Relaxed structures: AgInSe2

Films of AgInSe2 with (100) faces were cut to different thicknesses. Each has the bulk's composition, and bare surfaces. Indices refer to the conventional cell of the ordered crystal (P4/nmm). On the cubic axes of the simpler crystal in which Ag and In aren't told apart, (100) is of the type {110}. The in-plane lattice was held at the bulk's, and all atoms relaxed.

The (100) surface of AgInSe2 (P4/nmm), 7.8 Å film, relaxed in PBEsol:
16
Lattice="3.9228 0 0 0 11.3743 0 0 0 18.8834" pbc="T T F"
In 0.981 1.173 6.177
Se 0.981 4.462 6.541
Se 0.981 9.423 6.65
Ag 0.981 6.939 6.949
Ag 2.942 4.249 8.139
Se 2.942 1.179 8.317
In 2.942 9.883 8.429
Se 2.942 7.269 9.111
Se 0.981 4.105 9.773
In 0.981 1.491 10.455
Se 0.981 10.196 10.567
Ag 0.981 7.126 10.744
Ag 2.942 4.436 11.935
Se 2.942 1.952 12.233
Se 2.942 6.912 12.342
In 2.942 10.202 12.707
